Relaxed structures: GeSiO4

In GeSiO4, every Ge atom was replaced by Ti, Zr, Sn or Hf. Each began in the structure of GeSiO4, and the atoms and the lattice relaxed within its symmetry.

ZrSiO4 (F-43m), held on the lattice of GeSiO4, relaxed in PBE (VASP):
{"group": "F-43m", "cell": {"a": 7.724}, "sites": [["O", "16e", 0.1142, 0.1142, 0.6142], ["Si", "4b", 0, 0, 0.5], ["Zr", "4d", 0.25, 0.25, 0.75]]}
